Relaxed structures: WIr3

Films of WIr3 with (10-10) faces were cut to different thicknesses. Each has the bulk's composition, and bare surfaces. The in-plane lattice was held at the bulk's, and all atoms relaxed.

WIr3 (P63/mmc), relaxed in r2SCAN+D3(BJ)-ATM:
{"group": "P6_3/mmc", "cell": {"a": 5.5, "c": 4.392}, "sites": [["Ir", "6h", 0.1664, 0.3327, 0.75], ["W", "2c", "1/3", "2/3", 0.25]]}

The (10-10) surface of WIr3 (P63/mmc), 4.8 Å film, relaxed in r2SCAN:
8
Lattice="5.5076 0 0 0 4.3976 0 0 0 16.1688" pbc="T T F"
Ir 2.754 1.099 6.59
W 0 1.099 6.701
Ir 1.375 3.298 7.246
Ir 4.132 3.298 7.246
Ir 1.375 1.099 8.923
Ir 4.132 1.099 8.923
W 0 3.298 9.468
Ir 2.754 3.298 9.579

The (10-10) surface of WIr3 (P63/mmc), 4.8 Å film, relaxed in PBEsol:
8
Lattice="5.4884 0 0 0 4.3834 0 0 0 16.1688" pbc="T T F"
Ir 2.744 1.096 6.598
W 0 1.096 6.691
Ir 1.37 3.288 7.25
Ir 4.118 3.288 7.25
Ir 1.37 1.096 8.919
Ir 4.118 1.096 8.919
W 0 3.288 9.478
Ir 2.744 3.288 9.571

The (10-10) surface of WIr3 (P63/mmc), 4.8 Å film, relaxed in r2SCAN+D3(BJ)-ATM:
8
Lattice="5.5 0 0 0 4.3919 0 0 0 16.1688" pbc="T T F"
Ir 2.75 1.098 6.59
W 0 1.098 6.699
Ir 1.373 3.294 7.246
Ir 4.127 3.294 7.246
Ir 1.373 1.098 8.923
Ir 4.127 1.098 8.923
W 0 3.294 9.47
Ir 2.75 3.294 9.579

The (10-10) surface of WIr3 (P63/mmc), 9.5 Å film, relaxed in r2SCAN:
16
Lattice="5.5076 0 0 0 4.3976 0 0 0 20.9219" pbc="T T F"
W 0 1.099 6.648
Ir 2.754 1.099 6.591
Ir 1.393 3.298 7.26
Ir 4.115 3.298 7.26
Ir 1.397 1.099 8.884
Ir 4.111 1.099 8.884
W 0 3.298 9.545
Ir 2.754 3.298 9.727
Ir 0 1.099 11.195
W 2.754 1.099 11.377
Ir 1.357 3.298 12.038
Ir 4.151 3.298 12.038
Ir 1.361 1.099 13.662
Ir 4.147 1.099 13.662
Ir 0 3.298 14.331
W 2.754 3.298 14.274

The (10-10) surface of WIr3 (P63/mmc), 9.5 Å film, relaxed in PBEsol:
16
Lattice="5.4884 0 0 0 4.3834 0 0 0 20.9219" pbc="T T F"
W 0 1.096 6.65
Ir 2.744 1.096 6.607
Ir 1.388 3.288 7.274
Ir 4.101 3.288 7.274
Ir 1.388 1.096 8.891
Ir 4.1 1.096 8.891
W 0 3.288 9.561
Ir 2.744 3.288 9.723
Ir 0 1.096 11.199
W 2.744 1.096 11.361
Ir 1.356 3.288 12.031
Ir 4.133 3.288 12.031
Ir 1.357 1.096 13.648
Ir 4.132 1.096 13.648
Ir 0 3.288 14.315
W 2.744 3.288 14.272

The (10-10) surface of WIr3 (P63/mmc), 9.5 Å film, relaxed in r2SCAN+D3(BJ)-ATM:
16
Lattice="5.5 0 0 0 4.3919 0 0 0 20.9219" pbc="T T F"
Ir 2.75 1.098 6.594
W 0 1.098 6.651
Ir 1.391 3.294 7.265
Ir 4.109 3.294 7.265
Ir 1.394 1.098 8.888
Ir 4.106 1.098 8.888
W 0 3.294 9.548
Ir 2.75 3.294 9.728
Ir 0 1.098 11.194
W 2.75 1.098 11.374
Ir 1.356 3.294 12.034
Ir 4.144 3.294 12.034
Ir 1.359 1.098 13.657
Ir 4.141 1.098 13.657
Ir 0 3.294 14.328
W 2.75 3.294 14.271

The (10-10) surface of WIr3 (P63/mmc), 14.3 Å film, relaxed in r2SCAN:
24
Lattice="5.5076 0 0 0 4.3976 0 0 0 25.6751" pbc="T T F"
W 0 1.099 6.632
Ir 2.754 1.099 6.593
Ir 1.388 3.298 7.258
Ir 4.119 3.298 7.258
Ir 1.392 1.099 8.876
Ir 4.115 1.099 8.876
W 0 3.298 9.554
Ir 2.754 3.298 9.697
Ir 0 1.099 11.225
W 2.754 1.099 11.283
Ir 1.369 3.298 12.045
Ir 4.138 3.298 12.045
Ir 1.369 1.099 13.63
Ir 4.138 1.099 13.63
Ir 0 3.298 14.45
W 2.754 3.298 14.393
Ir 2.754 1.099 15.978
W 0 1.099 16.121
Ir 1.392 3.298 16.799
Ir 4.115 3.298 16.799
Ir 1.388 1.099 18.417
Ir 4.119 1.099 18.417
W 0 3.298 19.043
Ir 2.754 3.298 19.082

The (10-10) surface of WIr3 (P63/mmc), 14.3 Å film, relaxed in PBEsol:
24
Lattice="5.4884 0 0 0 4.3834 0 0 0 25.6751" pbc="T T F"
W 0 1.096 6.642
Ir 2.744 1.096 6.616
Ir 1.382 3.288 7.28
Ir 4.106 3.288 7.28
Ir 1.385 1.096 8.891
Ir 4.104 1.096 8.891
W 0 3.288 9.579
Ir 2.744 3.288 9.702
Ir 0 1.096 11.235
W 2.744 1.096 11.283
Ir 1.365 3.288 12.048
Ir 4.123 3.288 12.048
Ir 1.365 1.096 13.627
Ir 4.123 1.096 13.627
Ir 0 3.288 14.44
W 2.744 3.288 14.392
Ir 2.744 1.096 15.973
W 0 1.096 16.096
Ir 1.385 3.288 16.784
Ir 4.104 3.288 16.784
Ir 1.382 1.096 18.395
Ir 4.106 1.096 18.395
W 0 3.288 19.033
Ir 2.744 3.288 19.059

The (10-10) surface of WIr3 (P63/mmc), 14.3 Å film, relaxed in r2SCAN+D3(BJ)-ATM:
24
Lattice="5.5 0 0 0 4.3919 0 0 0 25.6751" pbc="T T F"
W 0 1.098 6.637
Ir 2.75 1.098 6.599
Ir 1.386 3.294 7.266
Ir 4.114 3.294 7.266
Ir 1.39 1.098 8.882
Ir 4.11 1.098 8.882
W 0 3.294 9.561
Ir 2.75 3.294 9.701
Ir 0 1.098 11.228
W 2.75 1.098 11.284
Ir 1.367 3.294 12.046
Ir 4.133 3.294 12.046
Ir 1.367 1.098 13.629
Ir 4.133 1.098 13.629
Ir 0 3.294 14.447
W 2.75 3.294 14.391
Ir 2.75 1.098 15.975
W 0 1.098 16.114
Ir 1.39 3.294 16.793
Ir 4.11 3.294 16.793
Ir 1.386 1.098 18.409
Ir 4.114 1.098 18.409
W 0 3.294 19.038
Ir 2.75 3.294 19.076

The (10-10) surface of WIr3 (P63/mmc), 19.0 Å film, relaxed in r2SCAN:
32
Lattice="5.5076 0 0 0 4.3976 0 0 0 30.4282" pbc="T T F"
W 0 1.099 6.624
Ir 2.754 1.099 6.585
Ir 1.389 3.298 7.25
Ir 4.119 3.298 7.25
Ir 1.393 1.099 8.869
Ir 4.114 1.099 8.869
W 0 3.298 9.551
Ir 2.754 3.298 9.69
Ir 0 1.099 11.216
W 2.754 1.099 11.267
Ir 1.372 3.298 12.038
Ir 4.135 3.298 12.038
Ir 1.371 1.099 13.622
Ir 4.136 1.099 13.622
Ir 0 3.298 14.415
W 2.754 3.298 14.407
W 0 1.099 16.021
Ir 2.754 1.099 16.013
Ir 1.382 3.298 16.806
Ir 4.125 3.298 16.806
Ir 1.381 1.099 18.391
Ir 4.126 1.099 18.391
W 0 3.298 19.161
Ir 2.754 3.298 19.213
Ir 0 1.099 20.739
W 2.754 1.099 20.877
Ir 1.36 3.298 21.559
Ir 4.147 3.298 21.559
Ir 1.365 1.099 23.179
Ir 4.142 1.099 23.179
Ir 0 3.298 23.843
W 2.754 3.298 23.804

The (10-10) surface of WIr3 (P63/mmc), 19.0 Å film, relaxed in PBEsol:
32
Lattice="5.4884 0 0 0 4.3834 0 0 0 30.4282" pbc="T T F"
W 0 1.096 6.642
Ir 2.744 1.096 6.616
Ir 1.383 3.288 7.28
Ir 4.105 3.288 7.28
Ir 1.386 1.096 8.892
Ir 4.103 1.096 8.892
W 0 3.288 9.583
Ir 2.744 3.288 9.703
Ir 0 1.096 11.233
W 2.744 1.096 11.277
Ir 1.368 3.288 12.048
Ir 4.12 3.288 12.048
Ir 1.366 1.096 13.627
Ir 4.122 1.096 13.627
Ir 0 3.288 14.417
W 2.744 3.288 14.413
W 0 1.096 16.015
Ir 2.744 1.096 16.012
Ir 1.378 3.288 16.801
Ir 4.11 3.288 16.801
Ir 1.376 1.096 18.38
Ir 4.112 1.096 18.38
W 0 3.288 19.151
Ir 2.744 3.288 19.195
Ir 0 1.096 20.725
W 2.744 1.096 20.846
Ir 1.359 3.288 21.537
Ir 4.13 3.288 21.537
Ir 1.361 1.096 23.148
Ir 4.127 1.096 23.148
Ir 0 3.288 23.812
W 2.744 3.288 23.786

The (10-10) surface of WIr3 (P63/mmc), 19.0 Å film, relaxed in r2SCAN+D3(BJ)-ATM:
32
Lattice="5.5 0 0 0 4.3919 0 0 0 30.4282" pbc="T T F"
W 0 1.098 6.633
Ir 2.75 1.098 6.594
Ir 1.387 3.294 7.261
Ir 4.113 3.294 7.261
Ir 1.391 1.098 8.878
Ir 4.109 1.098 8.878
W 0 3.294 9.561
Ir 2.75 3.294 9.697
Ir 0 1.098 11.222
W 2.75 1.098 11.272
Ir 1.371 3.294 12.042
Ir 4.129 3.294 12.042
Ir 1.369 1.098 13.624
Ir 4.131 1.098 13.624
Ir 0 3.294 14.416
W 2.75 3.294 14.409
W 0 1.098 16.019
Ir 2.75 1.098 16.012
Ir 1.381 3.294 16.804
Ir 4.119 3.294 16.804
Ir 1.379 1.098 18.386
Ir 4.121 1.098 18.386
W 0 3.294 19.157
Ir 2.75 3.294 19.206
Ir 0 1.098 20.732
W 2.75 1.098 20.867
Ir 1.359 3.294 21.55
Ir 4.141 3.294 21.55
Ir 1.363 1.098 23.167
Ir 4.137 1.098 23.167
Ir 0 3.294 23.834
W 2.75 3.294 23.796
